Tetragonal PtPd2Ga from first principles

This crystal was built from PtPd2In (P4/mmm) by replacing In by Ga.

r2SCAN: meta-GGA DFT (our DFT code), gave the structure
HSE06: hybrid DFT (our DFT code), relaxed for itself
PBEsol: plane-wave DFT (VASP), relaxed for itself
PET-MAD-S 1.6: machine-learned potential, relaxed for itself

Computing times, on virtual CPUs of a shared AMD EPYC server
Method | k-points | One run
r2SCAN (our DFT code) | 9×9×10 | 31 s on 1 CPU
r2SCAN (VASP) | 9×9×10 | not given
PBEsol (VASP) | 9×9×10 | not given
r2SCAN-L (VASP) | 9×9×10 | not given
r2SCAN+SOC (our DFT code) | 9×9×10 | 60 s on 1 CPU
HSE06 (our DFT code) | 7×7×8 | 54 s on 2 CPUs
PET-MAD-S 1.6 | n/a | under 1 s on 1 CPU
One run is the wall time to compute the 4-atom cell from scratch, at fixed geometry with those k-points, plus any analysis of its bands, orbitals and charges, which differs between methods.

A machine-learned potential finds that this structure, once disturbed, distorts and gains at least 22 meV per atom. HSE06 tends to make a metal's bands too wide and its moments too large, so a GGA is often nearer to measurement. The density of states is a broadened average over interpolated bands, and can be 20% or more from the value at the Fermi level itself.

The crystal is tetragonal (P4/mmm). Its primitive cell in extended XYZ format, in Å:
4
Lattice="3.8755 0 0 0 3.8755 0 0 0 3.9256" pbc="T T T"
Pd 0 1.938 1.963
Pd 1.938 0 1.963
Ga 1.938 1.938 0
Pt 0 0 0

At 0 K, r2SCAN finds no imaginary vibration at the zone centre, though PET-MAD-S 1.6 finds it unstable, with imaginary vibration in a supercell of 32 atoms (down to 54i cm⁻¹).

Formation energy (eV/atom): r2SCAN gives −0.457, HSE06 gives −0.586, PBEsol gives −0.465, PET-MAD-S 1.6 gives −0.498
Volume per atom (Å³): r2SCAN gives 14.74, HSE06 gives 14.72, PBEsol gives 14.47, PET-MAD-S 1.6 gives 14.74
Bulk modulus (GPa): HSE06 gives 193, PBEsol gives 209, PET-MAD-S 1.6 gives 173
Density of states at E_F (states/eV per atom): r2SCAN gives 0.82, HSE06 gives 0.58, PBEsol gives 0.86
Shear modulus (GPa): HSE06 gives 55, PBEsol gives 64, PET-MAD-S 1.6 gives 54
Debye temperature from elasticity (K): HSE06 gives 276, PBEsol gives 298, PET-MAD-S 1.6 gives 274

It has no band gap in r2SCAN, and the states at the Fermi level are mainly Pd d and Pt d. It has none in HSE06 either.